Relaxed structures: CaMg2La

In CaMg2La, a fraction x of the Mg atoms was replaced by Ag. Every composition used one cell of 12 atoms with 6 of these sites, and the atoms and the lattice relaxed.

CaMg2La (Immm), relaxed in PBEsol (our DFT code):
{"group": "Immm", "cell": {"a": 5.55, "b": 5.552, "c": 7.815}, "sites": [["Ca", "2a", 0, 0, 0], ["La", "2c", 0, 0, 0.5], ["Mg", "4j", 0, 0.5, 0.2507]]}

CaMg2La (Immm), relaxed in r2SCAN (our DFT code):
{"group": "Immm", "cell": {"a": 5.633, "b": 5.638, "c": 7.925}, "sites": [["Ca", "2a", 0, 0, 0], ["La", "2c", 0, 0, 0.5], ["Mg", "4j", 0, 0.5, 0.2493]]}

CaMg2La (Immm), relaxed in HISS (our DFT code):
{"group": "Immm", "cell": {"a": 5.657, "b": 5.663, "c": 7.971}, "sites": [["Ca", "2a", 0, 0, 0], ["La", "2c", 0, 0, 0.5], ["Mg", "4j", 0, 0.5, 0.2495]]}

CaMg2La (Immm), relaxed in HSE06 (our DFT code):
{"group": "Immm", "cell": {"a": 5.64, "b": 5.648, "c": 7.939}, "sites": [["Ca", "2a", 0, 0, 0], ["La", "2c", 0, 0, 0.5], ["Mg", "4j", 0, 0.5, 0.2493]]}

CaMg2La (Immm), relaxed in AM05 (SIESTA):
{"group": "Immm", "cell": {"a": 5.556, "b": 5.558, "c": 7.826}, "sites": [["Ca", "2a", 0, 0, 0], ["La", "2c", 0, 0, 0.5], ["Mg", "4j", 0, 0.5, 0.2506]]}

Ca3Mg4Ag2La3 (Imm2), relaxed in r2SCAN (our DFT code):
{"group": "Imm2", "cell": {"a": 5.505, "b": 16.503, "c": 7.788}, "sites": [["Ag", "4d", 0, 0.1656, 0.7519], ["Ca", "2a", 0, 0, 0.9876], ["Ca", "4d", 0, 0.329, 0.0052], ["La", "2a", 0, 0, 0.5131], ["La", "4d", 0, 0.3285, 0.4938], ["Mg", "2b", 0, 0.5, 0.252], ["Mg", "2b", 0, 0.5, 0.749], ["Mg", "4d", 0, 0.1582, 0.2483]]}

Ca3Mg4Ag2La3 (Imm2), relaxed in HISS (our DFT code):
{"group": "Imm2", "cell": {"a": 5.556, "b": 16.647, "c": 7.839}, "sites": [["Ag", "4d", 0, 0.1656, 0.7516], ["Ca", "2a", 0, 0, 0.99], ["Ca", "4d", 0, 0.3297, 0.0042], ["La", "2a", 0, 0, 0.5093], ["La", "4d", 0, 0.3299, 0.4955], ["Mg", "2b", 0, 0.5, 0.2512], ["Mg", "2b", 0, 0.5, 0.7495], ["Mg", "4d", 0, 0.1598, 0.2486]]}

CaMgAgLa (Imm2), relaxed in PBEsol (our DFT code):
{"group": "Imm2", "cell": {"a": 5.356, "b": 5.357, "c": 7.611}, "sites": [["Ag", "2b", 0, 0.5, 0.2494], ["Ca", "2a", 0, 0, 0.0001], ["La", "2a", 0, 0, 0.5001], ["Mg", "2b", 0, 0.5, 0.7504]]}

CaMgAgLa (Imm2), relaxed in HISS (our DFT code):
{"group": "Imm2", "cell": {"a": 5.485, "b": 5.495, "c": 7.803}, "sites": [["Ag", "2b", 0, 0.5, 0.2495], ["Ca", "2a", 0, 0, 0.9999], ["La", "2a", 0, 0, 0.5002], ["Mg", "2b", 0, 0.5, 0.7504]]}

CaMgAgLa (Imm2), relaxed in AM05 (SIESTA):
{"group": "Imm2", "cell": {"a": 5.338, "b": 5.34, "c": 7.587}, "sites": [["Ag", "2b", 0, 0.5, 0.2494], ["Ca", "2a", 0, 0, 0.0001], ["La", "2a", 0, 0, 0.5001], ["Mg", "2b", 0, 0.5, 0.7504]]}

Ca3MgAg5La3 (Imm2), relaxed in r2SCAN (our DFT code):
{"group": "Imm2", "cell": {"a": 5.331, "b": 16.019, "c": 7.592}, "sites": [["Ag", "2a", 0, 0, 0.7452], ["Ag", "4d", 0, 0.3328, 0.2477], ["Ag", "4d", 0, 0.3441, 0.7527], ["Ca", "2b", 0, 0.5, 0.0113], ["Ca", "4d", 0, 0.1697, 0.9954], ["La", "2b", 0, 0.5, 0.4901], ["La", "4d", 0, 0.1715, 0.5043], ["Mg", "2a", 0, 0, 0.2532]]}

Ca3MgAg5La3 (Imm2), relaxed in HISS (our DFT code):
{"group": "Imm2", "cell": {"a": 5.394, "b": 16.219, "c": 7.674}, "sites": [["Ag", "2b", 0, 0.5, 0.2532], ["Ag", "4d", 0, 0.1578, 0.248], ["Ag", "4d", 0, 0.1673, 0.7518], ["Ca", "2a", 0, 0, 0.9914], ["Ca", "4d", 0, 0.3308, 0.0035], ["La", "2a", 0, 0, 0.5071], ["La", "4d", 0, 0.3298, 0.497], ["Mg", "2b", 0, 0.5, 0.7478]]}

CaAg2La (Immm), relaxed in PBEsol (our DFT code):
{"group": "Immm", "cell": {"a": 5.223, "b": 5.227, "c": 7.4}, "sites": [["Ag", "4j", 0, 0.5, 0.2508], ["Ca", "2a", 0, 0, 0], ["La", "2c", 0, 0, 0.5]]}

CaAg2La (Immm), relaxed in r2SCAN (our DFT code):
{"group": "Immm", "cell": {"a": 5.297, "b": 5.3, "c": 7.502}, "sites": [["Ag", "4j", 0, 0.5, 0.2509], ["Ca", "2a", 0, 0, 0], ["La", "2c", 0, 0, 0.5]]}

CaAg2La (Immm), relaxed in HISS (our DFT code):
{"group": "Immm", "cell": {"a": 5.365, "b": 5.37, "c": 7.589}, "sites": [["Ag", "4j", 0, 0.5, 0.251], ["Ca", "2a", 0, 0, 0], ["La", "2c", 0, 0, 0.5]]}

CaAg2La (Immm), relaxed in HSE06 (our DFT code):
{"group": "Immm", "cell": {"a": 5.345, "b": 5.348, "c": 7.567}, "sites": [["Ag", "4j", 0, 0.5, 0.251], ["Ca", "2a", 0, 0, 0], ["La", "2c", 0, 0, 0.5]]}

CaAg2La (Immm), relaxed in AM05 (SIESTA):
{"group": "Immm", "cell": {"a": 5.187, "b": 5.192, "c": 7.353}, "sites": [["Ag", "4j", 0, 0.5, 0.2503], ["Ca", "2a", 0, 0, 0], ["La", "2c", 0, 0, 0.5]]}
